In6Ga6As11P (Amm2)

This crystal was modelled from InP (P42/mnm) by making a 3 + 3 superlattice of In and Ga (001) planes, then replacing 91.7% of the P by As in an ordered pattern.

How was it computed?
Structure relaxed by HSE06 in our DFT code. Relaxed separately: r2SCAN (our DFT code).

Computing times, on virtual CPUs of a shared AMD EPYC server
Method | k-points | One run
HSE06 (our DFT code) | 2×2×1 | 62 s on 2 CPUs
r2SCAN (our DFT code) | 3×3×2 | 1.9 min on 2 CPUs
r2SCANh (our DFT code) | 3×3×2 | 1.8 min on 8 CPUs
One run is the wall time to compute the 24-atom cell from scratch, at fixed geometry with those k-points, plus any analysis of its bands, orbitals and charges, which differs between methods. Semilocal runs correct the energies, forces and stresses of HSE06 (our DFT code) and r2SCANh (our DFT code) for a coarse k-mesh, and a single run's time leaves them out.

The formation energy's elemental references include orthorhombic P. The HSE06 k-mesh is coarse, which can put its gap about 0.1 eV off.

What does the calculation predict?
Property | HSE06 | r2SCAN
Band gap (eV) | 0.88 | 0.56
Formation energy (eV/atom) | −0.326 | −0.331
Volume per atom (Å³) | 26.70 | 26.57
Bulk modulus (GPa) | 60 | 60

In HSE06 the gap is direct in this ordered cell. PBEsol in our DFT code disagrees on the band gap, giving 0.08 eV. Local-orbital PBEsol in the program SIESTA disagrees on the band gap, giving 0.11 eV. The tight-binding model GFN1-xTB has no result, as it failed a test of convergence.

What is known of its stability?
At 0 K, PBEsol in our DFT code finds a vibration that is very soft or unstable.

Where are the atoms?
{"space_group": "Amm2 (No. 38)", "abc_angstrom": [12.555, 10.188, 10.019], "angles": [90, 90, 90], "sites": [["As", "8f", 0.1512, 0.3252, 0.4997], ["As", "4e", 0.5, 0.3101, 0.4993], ["As", "2a", 0, 0, 0.3251], ["As", "4c", 0.3191, 0, 0.3083], ["P", "2a", 0, 0, 0.6765], ["As", "4c", 0.317, 0, 0.6914], ["Ga", "4c", 0.1508, 0, 0.8229], ["In", "2b", 0.5, 0, 0.8195], ["Ga", "4c", 0.1556, 0, 0.1744], ["In", "2b", 0.5, 0, 0.1788], ["Ga", "4d", 0, 0.3285, 0.0053], ["In", "8f", 0.3219, 0.1798, 0.4995]]}